Ge2ZnS2Te (P-3m1)

This crystal was derived from Pb2SnS2Te (P-3m1; itself made from PbS by substitution) by replacing Pb by Ge, then replacing Sn by Zn.

Method
The geometry is from r2SCAN (VASP, 500 eV cutoff) under symmetry constraints. Values from PBEsol (VASP) and the machine-learned potential MACE-MPA-0 follow a separate relaxation.

Computing times, on virtual CPUs of a shared AMD EPYC server
Method | k-points | One run
r2SCAN (VASP) | 11×11×4 | not given
r2SCAN (GPAW) | 11×11×4 | 3.4 min on 4 CPUs
PBEsol (VASP) | 11×11×4 | not given
TASK (VASP) | 11×11×4 | not given
HSE06 (VASP) | 10×10×4 | not given
MACE-MPA-0 | n/a | under 1 s on 1 CPU
One run is the wall time to compute the 6-atom cell from scratch, at fixed geometry with those k-points, plus any analysis of its bands, orbitals and charges, which differs between methods. HSE06 (VASP) takes its exact exchange from every second k-point along each axis.

A machine-learned potential finds that this structure, once disturbed, distorts and gains at least 72 meV per atom. The formation energy's elemental references include the S8 molecule. The density of states is a broadened average over interpolated bands, and can be 20% or more from the value at the Fermi level itself.

Structure
The crystal is trigonal (P-3m1). Its primitive cell in extended XYZ format, in Å:
6
Lattice="3.8947 0 0 -1.9473 3.3729 0 0 0 9.4452" pbc="T T T"
S 1.947 1.124 1.351
S 0 2.249 8.095
Zn 0 0 0
Te 0 0 4.723
Ge 1.947 1.124 6.558
Ge 0 2.249 2.887

Properties
Property | r2SCAN | PBEsol | MACE-MPA-0
Formation energy (eV/atom) | −0.192 | −0.235 | −0.204
Volume per atom (Å³) | 20.68 | 20.04 | 21.30
Density of states at E_F (states/eV per atom) | 0.03 | 0.05 | n/a

It has no band gap in r2SCAN.

Stability
At 0 K, MACE-MPA-0 finds it unstable against strain.